Computed properties of AgAuClI (Pmm2)

The starting structure is that of AgI (P4/nmm), with 1/2 of the I replaced by Cl and 1/2 of the Ag replaced by Au in one ordered arrangement.

Method
VASP relaxed the cell in PBE+D3(BJ), with PBE PAW potentials (Cl, Ag, I, Au), a 500 eV cutoff, Gaussian smearing of 0.1 eV. That geometry also served for the hybrid PBE0@PBE (GPAW) and r2SCAN+rVV10 (VASP).

Computing times, on virtual CPUs of a shared server
Method | k-points | One run
PBE+D3(BJ) (VASP) | 10×9×7 | not given
r2SCAN+rVV10 (VASP) | 10×9×7 | not given
PBE0@PBE (GPAW) | 4×4×3 | 1.8 min on 2 CPUs
One run is the wall time to compute the 4-atom cell from scratch, at fixed geometry with those k-points, plus any analysis of its bands, orbitals and charges, which differs between methods.

A machine-learned potential finds that this structure, once disturbed, distorts and gains at least 73 meV per atom. Spin-orbit coupling is left out of the properties listed below, though the crystal holds I. The formation energy's elemental references include the I2 molecule.

Properties
Band gap (eV): PBE+D3(BJ) gives 0.17, PBE0@PBE gives 1.71, r2SCAN+rVV10 gives 0.41
Formation energy (eV/atom): PBE+D3(BJ) gives −0.194
Volume per atom (Å³): PBE+D3(BJ) gives 25.55

The PBE+D3(BJ) gap is so narrow that the bands may be crossed or inverted. The machine-learned potential SevenNet-l3i5+D3(BJ) has no result, as it relaxes the crystal to another structure.

Structure
Orthorhombic, Pmm2 (No. 25), with a = 4.021 Å, b = 4.384 Å, c = 5.798 Å
Cl 1b (0, 1/2, 0.689)
Ag 1a (0, 0, 0.942)
I 1c (1/2, 0, 0.322)
Au 1d (1/2, 1/2, 0.047)